WCrRuB2 (Pnnm)

The starting structure is that of W2OsB2 (Pnnm), with the W on one of its sites replaced by Cr, and Os replaced by Ru.

Method
VASP relaxed the atoms and the lattice in PBE, with PBE PAW potentials (B, Cr_pv, Ru_pv, W_sv), a 520 eV cutoff, Gaussian smearing of 0.1 eV and 4×3×9 k-points along the computed cell's own vectors. The spins are collinear and spin–orbit coupling is left out, so no moment has an orbital part. An atom's moment is the part within a sphere round it, so the atoms' moments needn't add up to the cell's. In a test, a search of spin orders like the one below ended with antiparallel spins for three in four known antiferromagnets, and with parallel ones for seven in eight ferromagnets.

Computing times, on virtual CPUs of a shared server
Method | k-points | Work | Runs | Total CPU time
PBE (VASP) | 4×3×9 | 1 cell of 20 atoms, relaxed | 4 | 2 h
A total includes any relaxation, mostly from another method's geometry, and further runs for band edges, spin states, other properties or references, whose cells and meshes can differ.

The PBE formation energy is against the pure elements, each relaxed by the same method, and has no fitted corrections. In a test on known compounds, such values lay typically 0.05 eV per atom from measured enthalpies, and over 0.18 in one case of ten. It doesn't show whether the crystal is stable against other compounds.

Structure
The crystal is orthorhombic (Pnnm). Its 20-atom cell in extended XYZ format, in Å:
20
Lattice="7.3705 0 0 0 9.4544 0 0 0 2.9858" pbc="T T T"
B 0.825 4.379 1.493
B 6.546 5.075 1.493
B 2.861 9.106 0
B 4.51 0.348 0
B 0.815 2.567 1.493
B 6.555 6.887 1.493
B 2.87 7.294 0
B 4.5 2.16 0
Cr 4.163 8.176 1.493
Cr 3.207 1.279 1.493
Cr 6.893 3.449 0
Cr 0.478 6.006 0
Ru 4.627 3.715 1.493
Ru 2.744 5.74 1.493
Ru 6.429 8.442 0
Ru 0.942 1.013 0
W 6.018 1.287 1.493
W 1.352 8.167 1.493
W 5.038 6.014 0
W 2.333 3.44 0

Spin moments in μB, in the same order of atoms:
PBE: −0.01 −0.01 −0.01 −0.01 −0.01 −0.01 −0.01 −0.01 0.42 0.42 0.42 0.42 0.05 0.05 0.05 0.05 −0.01 −0.01 −0.01 −0.01

Results
Property | Method and value
Net spin moment of the 20-atom cell | PBE gives 1.77 μB
Formation energy | PBE gives −0.372 eV/atom
Volume | PBE gives 10.40 Å³ per atom

In PBE the state given has parallel spins, and no gap or one of under 0.1 eV. Its spins started with sizes of 3 μB on Cr. The crystal was first relaxed from a start with parallel spins, and two other patterns of signs were then tried at that geometry. The first state is the one given. The nearest other had no atom with a moment of 0.1 μB or more, with a net moment of 0.00 μB for this cell, and lay 4 meV per atom of Cr above it. So small a difference leaves the true order open. The relaxation kept the symmetry of the atoms and their starting spins. Any distortions of under 0.02 Å were then averaged out.